Relaxed structures: Ti2Te

Films of Ti2Te were cut with (001) or (100) faces. Each has the bulk's composition, and bare surfaces. The in-plane lattice was held at the bulk's, and all atoms relaxed.

Ti2Te (C2/m), relaxed in r2SCAN (VASP):
{"group": "C2/m", "cell": {"a": 14.237, "b": 3.652, "c": 9.496, "beta": 91.42}, "sites": [["Te", "4i", 0.0798, 0.5, 0.2028], ["Te", "4i", 0.1402, 0, 0.8614], ["Ti", "4i", 0.0869, 0, 0.4265], ["Ti", "4i", 0.0931, 0.5, 0.6455], ["Ti", "4i", 0.2163, 0, 0.1303], ["Ti", "4i", 0.2467, 0.5, 0.3908]]}

Ti2Te (C2/m), relaxed in PBEsol (Quantum ESPRESSO):
{"group": "C2/m", "cell": {"a": 14.098, "b": 3.57, "c": 9.424, "beta": 90.97}, "sites": [["Te", "4i", 0.0771, 0.5, 0.2009], ["Te", "4i", 0.1385, 0, 0.8635], ["Ti", "4i", 0.0869, 0, 0.4265], ["Ti", "4i", 0.0947, 0.5, 0.6466], ["Ti", "4i", 0.2153, 0, 0.1316], ["Ti", "4i", 0.2449, 0.5, 0.3886]]}

The (001) surface of Ti2Te (C2/m), 9.4 Å film, relaxed in r2SCAN (VASP):
12
Lattice="3.652 0 0 -1.826 7.1173 0 0 0 19.9433" pbc="T T F"
Te 0 2.081 6.476
Ti 1.826 4.061 6.877
Te 0 6.084 7.078
Ti 1.826 1.413 8.6
Ti 0 3.738 8.952
Ti 1.826 5.99 9.225
Ti 0 1.252 10.719
Ti 1.826 3.504 10.992
Ti 0 5.829 11.343
Te 1.826 1.158 12.865
Ti 0 3.181 13.066
Te 1.826 5.161 13.467

The (001) surface of Ti2Te (C2/m), 9.4 Å film, relaxed in PBEsol (Quantum ESPRESSO):
12
Lattice="3.5709 0 0 -1.7855 7.0484 0 0 0 19.9433" pbc="T T F"
Te 0 2.03 6.488
Ti 1.785 4.032 6.869
Te 0 6.06 7.097
Ti 1.785 1.415 8.603
Ti 0 3.704 8.939
Ti 1.785 5.929 9.238
Ti 0 1.243 10.706
Ti 1.785 3.468 11.004
Ti 0 5.757 11.34
Te 1.785 1.112 12.846
Ti 0 3.14 13.074
Te 1.785 5.142 13.455

The (100) surface of Ti2Te (C2/m), 14.1 Å film, relaxed in r2SCAN (VASP):
24
Lattice="3.652 0 0 0 9.4965 0 0 0 24.9272" pbc="T T F"
Te 1.826 2.078 6.349
Ti 0 4.144 6.825
Ti 1.826 6.261 7.125
Te 0 8.334 7.131
Ti 0 1.273 8.321
Ti 1.826 3.688 8.834
Ti 0 5.771 9.034
Ti 1.826 8.239 9.254
Te 1.826 1.268 10.387
Ti 0 3.296 11.167
Ti 1.826 5.408 11.273
Te 0 7.559 11.308
Te 0 1.751 13.62
Ti 1.826 3.902 13.654
Ti 0 6.014 13.76
Te 1.826 8.042 14.54
Ti 1.826 1.071 15.673
Ti 0 3.538 15.893
Ti 1.826 5.621 16.093
Ti 0 8.036 16.606
Te 0 0.976 17.796
Ti 1.826 3.049 17.802
Ti 0 5.166 18.102
Te 1.826 7.232 18.578

The (100) surface of Ti2Te (C2/m), 14.1 Å film, relaxed in PBEsol (Quantum ESPRESSO):
24
Lattice="3.5709 0 0 0 9.4231 0 0 0 24.9272" pbc="T T F"
Te 1.785 2.005 6.4
Ti 0 4.081 6.886
Ti 1.785 6.165 7.163
Te 0 8.247 7.182
Ti 0 1.247 8.374
Ti 1.785 3.621 8.86
Ti 0 5.724 9.078
Ti 1.785 8.159 9.309
Te 1.785 1.236 10.452
Ti 0 3.262 11.174
Ti 1.785 5.368 11.286
Te 0 7.52 11.347
Te 0 1.717 13.58
Ti 1.785 3.869 13.641
Ti 0 5.976 13.753
Te 1.785 8.002 14.475
Ti 1.785 1.078 15.618
Ti 0 3.513 15.849
Ti 1.785 5.617 16.067
Ti 0 7.991 16.553
Te 0 0.991 17.745
Ti 1.785 3.073 17.764
Ti 0 5.157 18.041
Te 1.785 7.232 18.527
